Relaxed structures: In4AsSb3

The amount of Cd in In4AsSb3 was varied, by putting it in place of one In atom (next to 2 As and 2 Sb) in cells of 32, 16 and 8 atoms. In each cell the atoms and the lattice relaxed.

Cd substituting for In (next to 2 As and 2 Sb) in In4AsSb3 (Amm2), 6.25% Cd, relaxed in r2SCAN (VASP):
{"group": "Imm2", "cell": {"a": 9.068, "b": 18.231, "c": 12.924}, "sites": [["As", "4d", 0, 0.1249, 0.1225], ["As", "4d", 0, 0.3746, 0.1247], ["Cd", "2b", 0, 0.5, 0.0132], ["In", "2a", 0, 0, 0.0075], ["In", "2a", 0, 0, 0.4967], ["In", "2b", 0, 0.5, 0.5001], ["In", "4d", 0, 0.2491, 0.4994], ["In", "4d", 0, 0.2512, 0.0112], ["In", "8e", 0.2373, 0.3736, 0.2459], ["In", "8e", 0.2379, 0.1235, 0.2458], ["Sb", "4c", 0.2445, 0.5, 0.8749], ["Sb", "4c", 0.2496, 0, 0.8733], ["Sb", "4d", 0, 0.1241, 0.6261], ["Sb", "4d", 0, 0.3744, 0.6256], ["Sb", "8e", 0.2476, 0.2511, 0.875]]}

Cd substituting for In (next to 2 As and 2 Sb) in In4AsSb3 (Amm2), 6.25% Cd, relaxed in PBEsol (VASP):
{"group": "Imm2", "cell": {"a": 9.019, "b": 18.131, "c": 12.867}, "sites": [["As", "4d", 0, 0.1249, 0.1225], ["As", "4d", 0, 0.3752, 0.1242], ["Cd", "2b", 0, 0.5, 0.0134], ["In", "2a", 0, 0, 0.0077], ["In", "2a", 0, 0, 0.4961], ["In", "2b", 0, 0.5, 0.5], ["In", "4d", 0, 0.249, 0.4993], ["In", "4d", 0, 0.2513, 0.0113], ["In", "8e", 0.2373, 0.3736, 0.2459], ["In", "8e", 0.2379, 0.1234, 0.2459], ["Sb", "4c", 0.243, 0.5, 0.8755], ["Sb", "4c", 0.2493, 0, 0.8732], ["Sb", "4d", 0, 0.124, 0.6262], ["Sb", "4d", 0, 0.3744, 0.6258], ["Sb", "8e", 0.2473, 0.2512, 0.875]]}

Cd substituting for In (next to 2 As and 2 Sb) in In4AsSb3 (Amm2), 6.25% Cd, relaxed in PBE (CP2K):
{"group": "Imm2", "cell": {"a": 9.215, "b": 18.51, "c": 13.13}, "sites": [["As", "4d", 0, 0.1251, 0.8755], ["As", "4d", 0, 0.3751, 0.8774], ["Cd", "2a", 0, 0, 0.9866], ["In", "2a", 0, 0, 0.5], ["In", "2b", 0, 0.5, 0.5036], ["In", "2b", 0, 0.5, 0.9925], ["In", "4d", 0, 0.2488, 0.9888], ["In", "4d", 0, 0.2509, 0.5007], ["In", "8e", 0.2371, 0.1265, 0.7541], ["In", "8e", 0.2377, 0.3766, 0.7543], ["Sb", "4c", 0.2442, 0, 0.1249], ["Sb", "4c", 0.2497, 0.5, 0.1267], ["Sb", "4d", 0, 0.1255, 0.3743], ["Sb", "4d", 0, 0.3759, 0.3738], ["Sb", "8e", 0.2477, 0.2488, 0.1249]]}

Cd substituting for In (next to 2 As and 2 Sb) in In4AsSb3 (Amm2), 12.5% Cd, relaxed in r2SCAN (VASP):
16
Lattice="-9.0998 0 0 4.5499 -4.5391 6.4417 -4.5499 4.5391 6.4417" pbc="T T T"
Sb -4.539 0 4.819
Sb -0.011 0 4.819
In -6.825 0 6.461
In -2.275 0 6.504
Sb -2.275 -2.34 8.031
Sb -11.375 2.34 8.031
Sb 2.275 -2.293 8.074
Sb -6.825 2.293 8.074
In -4.512 -2.139 9.72
In -0.038 -2.139 9.72
In -9.138 2.139 9.72
In -4.512 2.139 9.72
As -4.544 0 11.294
As -0.006 0 11.294
Cd -6.825 0 12.7
In -2.275 0 12.734

Cd substituting for In (next to 2 As and 2 Sb) in In4AsSb3 (Amm2), 12.5% Cd, relaxed in PBEsol (VASP):
16
Lattice="-9.0456 0 0 4.5228 -4.5119 6.4064 -4.5228 4.5119 6.4064" pbc="T T T"
Sb -4.507 0 4.791
Sb -0.015 0 4.791
In -6.784 0 6.423
In -2.261 0 6.478
Sb -2.261 -2.34 7.982
Sb 2.261 -2.281 8.031
Sb -11.307 2.34 7.982
Sb -6.784 2.281 8.031
In -4.484 -2.127 9.666
In -0.039 -2.127 9.666
In -9.085 2.127 9.666
In -4.484 2.127 9.666
As -9.045 0 11.239
As -4.524 0 11.239
Cd -6.784 0 12.625
In -2.261 0 12.666

Cd substituting for In (next to 2 As and 2 Sb) in In4AsSb3 (Amm2), 12.5% Cd, relaxed in PBE (CP2K):
16
Lattice="-9.2426 0 0 4.6213 -4.6082 6.5466 -4.6213 4.6082 6.5466" pbc="T T T"
Sb -4.61 0 4.897
Sb -0.011 0 4.897
In -6.932 0 6.567
In -2.311 0 6.611
Sb -2.311 -2.377 8.162
Sb 2.311 -2.328 8.206
Sb -6.932 2.328 8.206
Sb -11.553 2.377 8.162
In -4.582 -2.169 9.878
In -0.04 -2.169 9.878
In -9.282 2.169 9.878
In -4.582 2.169 9.878
As -4.622 0 11.483
As 0.001 0 11.483
Cd -6.932 0 12.905
In -2.311 0 12.938

Cd substituting for In (next to 2 As and 2 Sb) in In4AsSb3 (Amm2), 25% Cd, relaxed in r2SCAN (VASP):
8
Lattice="4.5483 0 0 0 4.4477 6.5495 0 -4.4477 6.5495" pbc="T T T"
Sb 0 0 4.932
In 2.274 0 6.611
Sb 2.274 -2.318 8.208
Sb 2.274 2.318 8.208
In 0 -2.087 9.883
In 0 2.087 9.883
As 0 0 11.475
Cd 2.274 0 12.846

Cd substituting for In (next to 2 As and 2 Sb) in In4AsSb3 (Amm2), 25% Cd, relaxed in PBEsol (VASP):
8
Lattice="4.5504 0 0 0 4.445 6.4175 0 -4.445 6.4175" pbc="T T T"
Sb 0 0 4.827
In 2.275 0 6.483
Sb 2.275 -2.328 8.036
Sb 2.275 2.328 8.036
In 0 -2.077 9.676
In 0 2.077 9.676
As 0 0 11.273
Cd 2.275 0 12.586

Cd substituting for In (next to 2 As and 2 Sb) in In4AsSb3 (Amm2), 25% Cd, relaxed in PBE (CP2K):
8
Lattice="4.5887 0 0 0 4.5117 6.6958 0 -4.5117 6.6958" pbc="T T T"
Sb 0 0 5.032
In 2.294 0 6.764
Sb 2.294 -2.353 8.384
Sb 2.294 2.353 8.384
In 0 -2.11 10.108
In 0 2.11 10.108
As 0 0 11.735
Cd 2.294 0 13.138
